Computed properties of Ca2LaInN (P4/mmm)

The starting structure is a calculated one from the Alexandria database (agm001614556).

r2SCAN: meta-GGA DFT (our DFT code), gave the structure
HSE06: hybrid DFT (our DFT code), relaxed for itself

Computing times, on virtual CPUs of a shared AMD EPYC server
Method | k-points | One run
r2SCAN (our DFT code) | 8×8×7 | 34 s on 1 CPU
r2SCAN+SOC (our DFT code) | 8×8×7 | 65 s on 1 CPU
MS0 (VASP) | 8×8×7 | not given
HSE06 (our DFT code) | 7×7×6 | 35 s on 4 CPUs
HISS (our DFT code) | 7×7×6 | 33 s on 4 CPUs
One run is the wall time to compute the 5-atom cell from scratch, at fixed geometry with those k-points, plus any analysis of its bands, orbitals and charges, which differs between methods.

The plasma energy is the unscreened one, from the bands' slopes on the Fermi surface, which was sampled on a fine grid of its own, and not on the k-mesh. It is not the plasmon's energy, which is shifted by transitions between bands. Among metals that have been measured, Drude fits to optical data mostly come within 10% of such values for simple and noble metals. They are up to about 40% lower for transition metals and their compounds, and lower still for strongly correlated ones. The mean over directions is a root mean square. The product ρλ of resistivity and mean free path follows from the Fermi surface alone, which was sampled on a fine grid of its own, and not on the k-mesh. It assumes one mean free path λ for all electrons, and gives neither ρ nor λ by itself. The smaller it is, the less resistivity a thin film's or wire's surfaces add. As a guide to real films it is rough: among metals that have been measured, fits to resistivity against thickness match it for some, and are larger for most, at times tenfold. The mean over directions is a harmonic one. HSE06 tends to make a metal's bands too wide and its moments too large, so a GGA is often nearer to measurement.

The crystal is tetragonal (P4/mmm). Its primitive cell in fractional coordinates:
a, b, c = 4.989, 4.989, 5.04 Å; α, β, γ = 90°, 90°, 90°
N 0 0 0.5
Ca 0 0.5 0.5
Ca 0.5 0 0.5
In 0.5 0.5 0
La 0 0 0

Method | Formation energy (eV/atom) | Volume per atom (Å³) | Drude plasma energy (mean over directions), in eV | Resistivity times mean free path, ρλ (mean over directions), in 10⁻¹⁶ Ω m²
r2SCAN | −0.906 | 25.08 | 3.04 | 18.9
HSE06 | −0.784 | 25.31 | n/a | n/a

It has no band gap in r2SCAN, and the states at the Fermi level are mainly In p and La d. It has none in HSE06 or HISS either.

At 0 K, PBEsol in our DFT code finds an imaginary vibration in a supercell of 90 atoms, which may only come from too few k-points, though PBEsol in the program VASP finds no imaginary vibration at the zone centre.